Relaxed structures: LaFe3Si2

Biaxial strain was applied to LaFe3Si2 in the (0001) plane. Positive strain is tensile. The atoms and the rest of the lattice relaxed, so that the only stress is the imposed one.

LaFe3Si2 (P6/mmm), spin-polarized, relaxed in PBE (VASP):
{"group": "P6/mmm", "cell": {"a": 5.304, "c": 3.702}, "sites": [["Fe", "3g", 0, 0.5, 0.5], ["La", "1a", 0, 0, 0], ["Si", "2c", "1/3", "2/3", 0]]}

LaFe3Si2 (P6/mmm), spin-polarized, relaxed in rSCAN (VASP):
{"group": "P6/mmm", "cell": {"a": 5.312, "c": 3.777}, "sites": [["Fe", "3g", 0, 0.5, 0.5], ["La", "1a", 0, 0, 0], ["Si", "2c", "1/3", "2/3", 0]]}

LaFe3Si2 (P6/mmm), -2.4% biaxial strain in the (0001) plane, spin-polarized, relaxed in PBE (VASP):
{"group": "P6/mmm", "cell": {"a": 5.177, "c": 3.769}, "sites": [["Fe", "3g", 0, 0.5, 0.5], ["La", "1a", 0, 0, 0], ["Si", "2c", "1/3", "2/3", 0]]}

LaFe3Si2 (P6/mmm), -2.4% biaxial strain in the (0001) plane, spin-polarized, relaxed in rSCAN (VASP):
{"group": "P6/mmm", "cell": {"a": 5.185, "c": 3.829}, "sites": [["Fe", "3g", 0, 0.5, 0.5], ["La", "1a", 0, 0, 0], ["Si", "2c", "1/3", "2/3", 0]]}

LaFe3Si2 (P6/mmm), -1.2% biaxial strain in the (0001) plane, spin-polarized, relaxed in PBE (VASP):
{"group": "P6/mmm", "cell": {"a": 5.24, "c": 3.738}, "sites": [["Fe", "3g", 0, 0.5, 0.5], ["La", "1a", 0, 0, 0], ["Si", "2c", "1/3", "2/3", 0]]}

LaFe3Si2 (P6/mmm), -1.2% biaxial strain in the (0001) plane, spin-polarized, relaxed in rSCAN (VASP):
{"group": "P6/mmm", "cell": {"a": 5.249, "c": 3.806}, "sites": [["Fe", "3g", 0, 0.5, 0.5], ["La", "1a", 0, 0, 0], ["Si", "2c", "1/3", "2/3", 0]]}

LaFe3Si2 (P6/mmm), +1.2% biaxial strain in the (0001) plane, spin-polarized, relaxed in PBE (VASP):
{"group": "P6/mmm", "cell": {"a": 5.368, "c": 3.665}, "sites": [["Fe", "3g", 0, 0.5, 0.5], ["La", "1a", 0, 0, 0], ["Si", "2c", "1/3", "2/3", 0]]}

LaFe3Si2 (P6/mmm), +1.2% biaxial strain in the (0001) plane, spin-polarized, relaxed in rSCAN (VASP):
{"group": "P6/mmm", "cell": {"a": 5.376, "c": 3.742}, "sites": [["Fe", "3g", 0, 0.5, 0.5], ["La", "1a", 0, 0, 0], ["Si", "2c", "1/3", "2/3", 0]]}

LaFe3Si2 (P6/mmm), +2.4% biaxial strain in the (0001) plane, spin-polarized, relaxed in PBE (VASP) (doubtful):
{"group": "P6/mmm", "cell": {"a": 5.431, "c": 3.621}, "sites": [["Fe", "3g", 0, 0.5, 0.5], ["La", "1a", 0, 0, 0], ["Si", "2c", "1/3", "2/3", 0]]}

LaFe3Si2 (P6/mmm), +2.4% biaxial strain in the (0001) plane, spin-polarized, relaxed in rSCAN (VASP):
{"group": "P6/mmm", "cell": {"a": 5.44, "c": 3.695}, "sites": [["Fe", "3g", 0, 0.5, 0.5], ["La", "1a", 0, 0, 0], ["Si", "2c", "1/3", "2/3", 0]]}

LaFe3Si2 (P6/mmm), +2.4% biaxial strain in the (0001) plane, other dimensions held, spin-polarized, relaxed in PBE (VASP):
{"group": "P6/mmm", "cell": {"a": 5.431, "c": 3.702}, "sites": [["Fe", "3g", 0, 0.5, 0.5], ["La", "1a", 0, 0, 0], ["Si", "2c", "1/3", "2/3", 0]]}

LaFe3Si2 (P6/mmm), +2.4% biaxial strain in the (0001) plane, other dimensions held, spin-polarized, relaxed in rSCAN (VASP):
{"group": "P6/mmm", "cell": {"a": 5.44, "c": 3.778}, "sites": [["Fe", "3g", 0, 0.5, 0.5], ["La", "1a", 0, 0, 0], ["Si", "2c", "1/3", "2/3", 0]]}
